Relaxed structures: MgO

In MgO, one Mg atom in 16 was replaced by Li or Cu. All runs used one cell of 32 atoms, in which the atoms and the lattice relaxed.

Li substituting for Mg in MgO (Fm-3m), 1 in 16, relaxed in r2SCAN (VASP):
{"group": "I4mm", "cell": {"a": 8.384, "c": 8.383}, "sites": [["Li", "2a", 0, 0, 0.9988], ["Mg", "2a", 0, 0, 0.4989], ["Mg", "4b", 0, 0.5, 0.4993], ["Mg", "8c", 0.2474, 0.2474, 0.9992], ["Mg", "8d", 0, 0.2474, 0.2465], ["Mg", "8d", 0, 0.2474, 0.7518], ["O", "2a", 0, 0, 0.2549], ["O", "2a", 0, 0, 0.7435], ["O", "4b", 0, 0.5, 0.2491], ["O", "8c", 0.25, 0.25, 0.2491], ["O", "8d", 0, 0.2501, 0.4991], ["O", "8d", 0, 0.2555, 0.9991]]}

Li substituting for Mg in MgO (Fm-3m), 1 in 16, relaxed in PBEsol (VASP):
{"group": "I4mm", "cell": {"a": 8.411, "c": 8.41}, "sites": [["Li", "2a", 0, 0, 0.9989], ["Mg", "2a", 0, 0, 0.4991], ["Mg", "4b", 0, 0.5, 0.4992], ["Mg", "8c", 0.2474, 0.2474, 0.9991], ["Mg", "8d", 0, 0.2473, 0.7518], ["Mg", "8d", 0, 0.2474, 0.2465], ["O", "2a", 0, 0, 0.2545], ["O", "2a", 0, 0, 0.7438], ["O", "4b", 0, 0.5, 0.2491], ["O", "8c", 0.25, 0.25, 0.7491], ["O", "8d", 0, 0.25, 0.4991], ["O", "8d", 0, 0.2554, 0.9991]]}

Cu substituting for Mg in MgO (Fm-3m), 1 in 16, spin-polarized, relaxed in r2SCAN (VASP):
{"group": "Im-3m", "cell": {"a": 8.394}, "sites": [["Cu", "2a", 0, 0, 0], ["Mg", "6b", 0, 0, 0.5], ["Mg", "24h", 0, 0.2496, 0.2496], ["O", "8c", 0.25, 0.25, 0.25], ["O", "12d", 0, 0.25, 0.5], ["O", "12e", 0, 0, 0.2531]]}
